Relaxed structures: TiNiAl2

Films of TiNiAl2 with (001) faces were cut to different thicknesses. Each has the bulk's composition, and bare surfaces. Indices refer to the conventional cell of the ordered crystal (Cmcm). The in-plane lattice was held at the bulk's, and all atoms relaxed.

TiNiAl2 (Cmcm), relaxed in PBEsol:
{"group": "Cmcm", "cell": {"a": 3.951, "b": 9.227, "c": 6.239}, "sites": [["Al", "8f", 0, 0.3599, 0.5441], ["Ni", "4c", 0, 0.2001, 0.25], ["Ti", "4c", 0, 0.0668, 0.75]]}

TiNiAl2 (Cmcm), relaxed in r2SCAN+rVV10:
{"group": "Cmcm", "cell": {"a": 3.959, "b": 9.222, "c": 6.244}, "sites": [["Al", "8f", 0, 0.3593, 0.5445], ["Ni", "4c", 0, 0.1999, 0.25], ["Ti", "4c", 0, 0.0671, 0.75]]}

The (001) surface of TiNiAl2 (Cmcm), 6.2 Å film, relaxed in r2SCAN:
8
Lattice="5.0269 -0.0035 0 -1.5604 3.644 0 0 0 18.689" pbc="T T F"
Al 3.249 1.391 6.564
Ni 1.654 2.864 7.616
Ti 0.515 0.221 7.839
Al 3.022 1.294 9.096
Al 0.445 2.347 9.593
Ti 2.951 3.42 10.85
Ni 1.812 0.776 11.073
Al 0.218 2.249 12.125

The (001) surface of TiNiAl2 (Cmcm), 6.2 Å film, relaxed in PBEsol:
8
Lattice="5.0187 0 0 -1.5553 3.6321 0 0 0 18.689" pbc="T T F"
Al 3.265 1.398 6.555
Ni 1.647 2.854 7.623
Ti 0.509 0.218 7.853
Al 3.023 1.295 9.091
Al 0.44 2.338 9.598
Ti 2.954 3.414 10.836
Ni 1.817 0.778 11.066
Al 0.199 2.234 12.134

The (001) surface of TiNiAl2 (Cmcm), 6.2 Å film, relaxed in r2SCAN+rVV10:
8
Lattice="5.0177 -0.0045 0 -1.5582 3.639 0 0 0 18.689" pbc="T T F"
Al 3.24 1.387 6.559
Ni 1.641 2.856 7.615
Ti 0.514 0.22 7.842
Al 3.017 1.292 9.091
Al 0.443 2.343 9.598
Ti 2.946 3.415 10.847
Ni 1.819 0.779 11.074
Al 0.219 2.247 12.13

The (001) surface of TiNiAl2 (Cmcm), 9.4 Å film, relaxed in r2SCAN:
12
Lattice="5.0269 -0.0035 0 -1.5604 3.644 0 0 0 21.8084" pbc="T T F"
Al 3.304 1.415 6.553
Ni 1.666 2.87 7.636
Ti 0.532 0.228 7.854
Al 2.989 1.28 9.055
Al 0.389 2.323 9.601
Ni 1.671 0.715 10.904
Ti 2.882 3.39 10.904
Al 0.389 2.323 12.207
Al 2.989 1.28 12.753
Ti 0.532 0.228 13.955
Ni 1.666 2.87 14.173
Al 3.304 1.415 15.256

The (001) surface of TiNiAl2 (Cmcm), 9.4 Å film, relaxed in PBEsol:
12
Lattice="5.0187 0 0 -1.5553 3.6321 0 0 0 21.8084" pbc="T T F"
Al 3.325 1.424 6.55
Ni 1.654 2.857 7.641
Ti 0.522 0.224 7.876
Al 2.988 1.279 9.058
Al 0.382 2.312 9.604
Ni 1.671 0.715 10.904
Ti 2.878 3.381 10.904
Al 0.382 2.312 12.204
Al 2.988 1.279 12.75
Ti 0.522 0.224 13.932
Ni 1.654 2.857 14.168
Al 3.325 1.424 15.259

The (001) surface of TiNiAl2 (Cmcm), 9.4 Å film, relaxed in r2SCAN+rVV10:
12
Lattice="5.0177 -0.0045 0 -1.5582 3.639 0 0 0 21.8084" pbc="T T F"
Al 3.299 1.413 6.55
Ni 1.656 2.862 7.636
Ti 0.533 0.228 7.858
Al 2.986 1.278 9.054
Al 0.388 2.319 9.604
Ni 1.671 0.716 10.904
Ti 2.875 3.384 10.904
Al 0.388 2.319 12.205
Al 2.986 1.278 12.754
Ti 0.533 0.228 13.951
Ni 1.656 2.862 14.173
Al 3.299 1.413 15.259

The (001) surface of TiNiAl2 (Cmcm), 12.5 Å film, relaxed in r2SCAN:
16
Lattice="5.0269 -0.0035 0 -1.5604 3.644 0 0 0 24.9279" pbc="T T F"
Al 3.339 1.43 6.55
Ni 1.691 2.88 7.634
Ti 0.564 0.242 7.839
Al 3.02 1.293 9.061
Al 0.412 2.332 9.588
Ni 1.693 0.725 10.905
Ti 2.901 3.398 10.921
Al 0.42 2.336 12.175
Al 3.047 1.305 12.753
Ti 0.566 0.242 14.007
Ni 1.773 2.915 14.023
Al 3.055 1.308 15.34
Al 0.447 2.347 15.867
Ti 2.902 3.399 17.089
Ni 1.775 0.76 17.294
Al 0.127 2.211 18.378

The (001) surface of TiNiAl2 (Cmcm), 12.5 Å film, relaxed in PBEsol:
16
Lattice="5.0187 0 0 -1.5553 3.6321 0 0 0 24.9279" pbc="T T F"
Al 3.358 1.438 6.552
Ni 1.682 2.869 7.643
Ti 0.558 0.239 7.864
Al 3.022 1.294 9.068
Al 0.408 2.324 9.597
Ni 1.693 0.725 10.907
Ti 2.899 3.39 10.928
Al 0.414 2.326 12.18
Al 3.05 1.306 12.748
Ti 0.564 0.242 14
Ni 1.77 2.907 14.021
Al 3.055 1.308 15.331
Al 0.441 2.338 15.86
Ti 2.906 3.393 17.064
Ni 1.782 0.763 17.285
Al 0.105 2.194 18.376

The (001) surface of TiNiAl2 (Cmcm), 12.5 Å film, relaxed in r2SCAN+rVV10:
16
Lattice="5.0177 -0.0045 0 -1.5582 3.639 0 0 0 24.9279" pbc="T T F"
Al 3.331 1.426 6.55
Ni 1.678 2.872 7.637
Ti 0.562 0.24 7.846
Al 3.014 1.29 9.062
Al 0.407 2.328 9.594
Ni 1.69 0.724 10.907
Ti 2.892 3.391 10.921
Al 0.417 2.332 12.176
Al 3.043 1.303 12.752
Ti 0.568 0.243 14.006
Ni 1.769 2.911 14.021
Al 3.052 1.307 15.334
Al 0.446 2.344 15.866
Ti 2.898 3.394 17.082
Ni 1.781 0.763 17.291
Al 0.128 2.208 18.378

The (001) surface of TiNiAl2 (Cmcm), 15.6 Å film, relaxed in r2SCAN:
20
Lattice="5.0269 -0.0035 0 -1.5604 3.644 0 0 0 28.0473" pbc="T T F"
Al 3.322 1.422 6.546
Ni 1.669 2.871 7.631
Ti 0.546 0.234 7.838
Al 3.001 1.285 9.055
Al 0.39 2.323 9.588
Ni 1.678 0.719 10.903
Ti 2.886 3.392 10.907
Al 0.405 2.329 12.178
Al 3.034 1.299 12.742
Ti 0.56 0.24 14.024
Ni 1.758 2.909 14.024
Al 3.034 1.299 15.306
Al 0.405 2.329 15.869
Ni 1.678 0.719 17.145
Ti 2.886 3.392 17.14
Al 0.39 2.323 18.46
Al 3.001 1.285 18.993
Ti 0.546 0.234 20.209
Ni 1.669 2.871 20.416
Al 3.322 1.422 21.501

The (001) surface of TiNiAl2 (Cmcm), 15.6 Å film, relaxed in PBEsol:
20
Lattice="5.0187 0 0 -1.5553 3.6321 0 0 0 28.0473" pbc="T T F"
Al 3.337 1.429 6.552
Ni 1.657 2.859 7.645
Ti 0.536 0.23 7.868
Al 3.001 1.285 9.066
Al 0.384 2.314 9.602
Ni 1.678 0.719 10.91
Ti 2.885 3.384 10.917
Al 0.399 2.32 12.188
Al 3.037 1.3 12.742
Ti 0.56 0.24 14.024
Ni 1.757 2.901 14.024
Al 3.037 1.3 15.305
Al 0.399 2.32 15.859
Ni 1.678 0.719 17.137
Ti 2.885 3.384 17.13
Al 0.384 2.314 18.446
Al 3.001 1.285 18.981
Ti 0.536 0.23 20.18
Ni 1.657 2.859 20.402
Al 3.337 1.429 21.495

The (001) surface of TiNiAl2 (Cmcm), 15.6 Å film, relaxed in r2SCAN+rVV10:
20
Lattice="5.0177 -0.0045 0 -1.5582 3.639 0 0 0 28.0473" pbc="T T F"
Al 3.316 1.42 6.548
Ni 1.658 2.863 7.637
Ti 0.545 0.233 7.849
Al 2.996 1.283 9.059
Al 0.388 2.319 9.596
Ni 1.677 0.718 10.908
Ti 2.879 3.386 10.912
Al 0.404 2.326 12.182
Al 3.031 1.298 12.744
Ti 0.562 0.241 14.024
Ni 1.756 2.905 14.024
Al 3.031 1.298 15.304
Al 0.404 2.326 15.865
Ni 1.677 0.718 17.14
Ti 2.879 3.386 17.136
Al 0.388 2.319 18.451
Al 2.996 1.283 18.988
Ti 0.545 0.233 20.199
Ni 1.658 2.863 20.41
Al 3.316 1.42 21.499
